Relaxed structures: AlSb

Biaxial strain was applied to AlSb in the (001) plane. Positive strain is tensile. The atoms and the rest of the lattice relaxed, so that the only stress is the imposed one.

AlSb (F-43m), +1.5% biaxial strain in the (001) plane, relaxed in r2SCAN (VASP):
{"group": "I-4m2", "cell": {"a": 4.438, "c": 6.094}, "sites": [["Al", "2a", 0, 0, 0], ["Sb", "2c", 0, 0.5, 0.25]]}

AlSb (F-43m), +3% biaxial strain in the (001) plane, relaxed in PBEsol (Quantum ESPRESSO):
{"group": "I-4m2", "cell": {"a": 4.483, "c": 5.966}, "sites": [["Al", "2a", 0, 0, 0], ["Sb", "2c", 0, 0.5, 0.25]]}

AlSb (F-43m), +3% biaxial strain in the (001) plane, relaxed in PBE+SOC (VASP):
{"group": "I-4m2", "cell": {"a": 4.54, "c": 6.054}, "sites": [["Al", "2a", 0, 0, 0], ["Sb", "2c", 0, 0.5, 0.25]]}

AlSb (F-43m), +4.5% biaxial strain in the (001) plane, relaxed in PBEsol (Quantum ESPRESSO):
{"group": "I-4m2", "cell": {"a": 4.548, "c": 5.866}, "sites": [["Al", "2a", 0, 0, 0], ["Sb", "2c", 0, 0.5, 0.25]]}

AlSb (F-43m), +4.5% biaxial strain in the (001) plane, relaxed in PBE+SOC (VASP):
{"group": "I-4m2", "cell": {"a": 4.606, "c": 5.961}, "sites": [["Al", "2a", 0, 0, 0], ["Sb", "2c", 0, 0.5, 0.25]]}

AlSb (F-43m), +4.5% biaxial strain in the (001) plane, relaxed in r2SCAN (VASP):
{"group": "I-4m2", "cell": {"a": 4.569, "c": 5.909}, "sites": [["Al", "2a", 0, 0, 0], ["Sb", "2c", 0, 0.5, 0.25]]}

AlSb (F-43m), +4.5% biaxial strain in the (001) plane, other dimensions held, relaxed in PBEsol (Quantum ESPRESSO):
{"group": "I-4m2", "cell": {"a": 4.548, "c": 6.155}, "sites": [["Al", "2a", 0, 0, 0], ["Sb", "2c", 0, 0.5, 0.25]]}

AlSb (F-43m), +4.5% biaxial strain in the (001) plane, other dimensions held, relaxed in PBE+SOC (VASP):
{"group": "I-4m2", "cell": {"a": 4.606, "c": 6.233}, "sites": [["Al", "2a", 0, 0, 0], ["Sb", "2c", 0, 0.5, 0.25]]}

AlSb (F-43m), +4.5% biaxial strain in the (001) plane, other dimensions held, relaxed in r2SCAN (VASP):
{"group": "I-4m2", "cell": {"a": 4.569, "c": 6.184}, "sites": [["Al", "2a", 0, 0, 0], ["Sb", "2c", 0, 0.5, 0.25]]}
